Relaxed structures: CaTiMoO6

In CaTiMoO6, every Ti atom was replaced by Cr, Zr, Sn or Hf. Each began in the structure of CaTiMoO6, and the atoms and the lattice relaxed within its symmetry.

CaTiMoO6 (P312), unstable to distortion according to a learned potential, relaxed in PBEsol (VASP):
{"group": "P312", "cell": {"a": 5.099, "c": 4.984}, "sites": [["Ca", "1a", 0, 0, 0], ["Mo", "1f", "2/3", "1/3", 0.5], ["O", "6l", 0.3737, 0.0055, 0.2866], ["Ti", "1d", "1/3", "2/3", 0.5]]}

CaCrMoO6 (P312), held on the lattice of CaTiMoO6, spin-polarized, relaxed in PBEsol (VASP):
{"group": "P312", "cell": {"a": 5.099, "c": 4.984}, "sites": [["Ca", "1a", 0, 0, 0], ["Cr", "1d", "1/3", "2/3", 0.5], ["Mo", "1f", "2/3", "1/3", 0.5], ["O", "6l", 0.0025, 0.3769, 0.2905]]}
